Relaxed structures: Sc2O3

One point defect at a time was put into Sc2O3: O vacancy; Sc vacancy (site 1 of 2); Sc interstitial. The perfect cell has 40 atoms. Its lattice was held, and the atoms relaxed.

A neutral O vacancy in Sc2O3 (Ia-3), 40-atom cell, relaxed in PBEsol:
39
Lattice="-4.894 4.894 4.894 4.894 -4.894 4.894 4.894 4.894 -4.894" pbc="T T T"
Sc 2.775 4.921 -2.458
O 5.83 1.389 -1.299
O 1.365 1.269 -0.929
O 3.518 6.142 -0.938
Sc 4.881 0.009 -0.01
Sc 7.335 2.105 -0.011
Sc 2.404 2.761 0.031
Sc 0.008 4.898 -0.006
O 3.492 1.272 0.947
O 1.396 6.173 0.925
O -0.944 1.398 1.273
O 0.917 3.521 1.297
O 3.61 3.953 1.329
O 1.287 -0.943 1.378
O 6.159 0.95 1.37
O -1.273 5.825 1.376
Sc 4.886 2.456 2.077
Sc 0.008 7.327 2.091
Sc 2.094 4.892 2.436
Sc 2.798 -0.007 2.453
Sc 4.898 -2.444 2.804
Sc 0.002 2.44 2.803
O 6.202 -0.945 3.516
O 1.295 0.946 3.514
O -1.285 3.943 3.509
O 3.609 5.822 3.501
O 3.963 1.393 3.609
O 5.824 3.506 3.61
O 3.521 -1.284 3.956
O 1.393 3.62 3.964
Sc 0.026 0.028 4.917
Sc 2.459 2.102 4.9
Sc -2.448 2.798 4.893
Sc 4.885 4.887 4.899
O 1.398 -1.27 5.838
O 3.512 3.609 5.892
O 0.95 1.398 6.182
O -0.932 3.505 6.173
Sc 2.104 0.007 7.351

A neutral Sc vacancy (site 1 of 2) in Sc2O3 (Ia-3), 40-atom cell, spin-polarized, relaxed in PBEsol:
{"group": "C2", "cell": {"a": 13.842, "b": 9.788, "c": 9.788, "beta": 135.0}, "sites": [["O", "4c", 0.0932, 0.132, 0.4836], ["O", "4c", 0.0947, 0.3678, 0.2032], ["O", "4c", 0.0955, 0.634, 0.7034], ["O", "4c", 0.1026, 0.8744, 0.9887], ["O", "4c", 0.1299, 0.8592, 0.4765], ["O", "4c", 0.1299, 0.3586, 0.7839], ["O", "4c", 0.1306, 0.1433, 0.9762], ["O", "4c", 0.1405, 0.0955, 0.2585], ["O", "4c", 0.1405, 0.6292, 0.3117], ["O", "4c", 0.141, 0.4039, 0.5227], ["O", "4c", 0.1441, 0.9075, 0.7629], ["O", "4c", 0.1585, 0.5862, 0.0309], ["Sc", "2a", 0, 0.2145, 0], ["Sc", "2b", 0, 0.2866, 0.5], ["Sc", "2b", 0, 0.7858, 0.5], ["Sc", "4c", 0.0011, 0.0001, 0.2489], ["Sc", "4c", 0.0016, 0.5018, 0.2489], ["Sc", "4c", 0.2139, 0.25, 0.4642], ["Sc", "4c", 0.2149, 0.7522, 0.9673], ["Sc", "4c", 0.2471, 0.5032, 0.2897], ["Sc", "4c", 0.2489, 0.5008, 0.7832]]}

A neutral Sc interstitial in Sc2O3 (Ia-3), 40-atom cell, spin-polarized, relaxed in PBEsol:
{"group": "R3", "cell": {"a": 13.842, "c": 8.477}, "sites": [["O", "9b", 0.023, 0.4877, 0.7675], ["O", "9b", 0.0589, 0.147, 0.3856], ["O", "9b", 0.0615, 0.671, 0.9338], ["O", "9b", 0.0616, 0.3908, 0.4041], ["O", "9b", 0.0758, 0.9111, 0.8779], ["O", "9b", 0.1462, 0.8098, 0.5827], ["O", "9b", 0.1515, 0.071, 0.1175], ["O", "9b", 0.1783, 0.1109, 0.6084], ["Sc", "3a", 0, 0, 0.2377], ["Sc", "3a", 0, 0, 0.9293], ["Sc", "9b", 0.0067, 0.7733, 0.0262], ["Sc", "9b", 0.008, 0.5038, 0.0079], ["Sc", "9b", 0.0632, 0.1666, 0.6428], ["Sc", "9b", 0.106, 0.4248, 0.6419], ["Sc", "9b", 0.2024, 0.1176, 0.3693]]}
